Relaxed structures: HfTi2N2O

In HfTi2N2O, every Hf atom was replaced by Zr or Sn. Each began in the structure of HfTi2N2O, and the atoms and the lattice relaxed within its symmetry.

HfTi2N2O (I4mm), relaxed in PBEsol:
{"group": "I4mm", "cell": {"a": 3.07, "c": 12.999}, "sites": [["Hf", "2a", 0, 0, 0.6585], ["N", "2a", 0, 0, 0.1714], ["N", "2a", 0, 0, 0.4969], ["O", "2a", 0, 0, 0.8323], ["Ti", "2a", 0, 0, 0.3437], ["Ti", "2a", 0, 0, 0.9972]]}
